Crystal record: GdFe2Sb2 (I4/mmm)

This crystal was derived from SmFe2Sb2 (I4/mmm; itself made from SmNi2Si2 by substitution) by replacing Sm by Gd.

How was it computed?
We optimised the atoms and lattice with plane-wave PBE in VASP, keeping the symmetry.

Computing times, on virtual CPUs of a shared server
Method | k-points | One run
PBE (VASP) | 9×9×9 | 3.6 min on 8 CPUs
One run is the wall time to compute the 5-atom cell from scratch, at fixed geometry with those k-points, plus any analysis of its bands, orbitals and charges, which differs between methods.

The density of states is a broadened average over interpolated bands, and can be 20% or more from the value at the Fermi level itself. PBE: Without U the 4f levels lie too near the Fermi level. The spins were started parallel, and another order may lie lower.

Where are the atoms?
The crystal is tetragonal (I4/mmm). Its primitive cell in POSCAR format:
GdFe2Sb2
1.0
-3.922 0 0
0 3.922 0
1.961 -1.961 -6.8685
Fe Sb Gd
2 2 1
Direct
0.25 0.75 0.5
0.75 0.25 0.5
0.3778 0.3778 0.7556
0.6222 0.6222 0.2444
0 0 0

What does the calculation predict?
Property | PBE
Formation energy (eV/atom) | −0.244
Spin moment per atom (μB) | 2.48
Volume per atom (Å³) | 21.13
Density of states at E_F (states/eV per atom) | 0.77

It has no band gap in PBE, and the states at the Fermi level are mainly Fe d and Gd f. The machine-learned potential MACE-MPA-0 has no result, as it relaxes the crystal to another structure.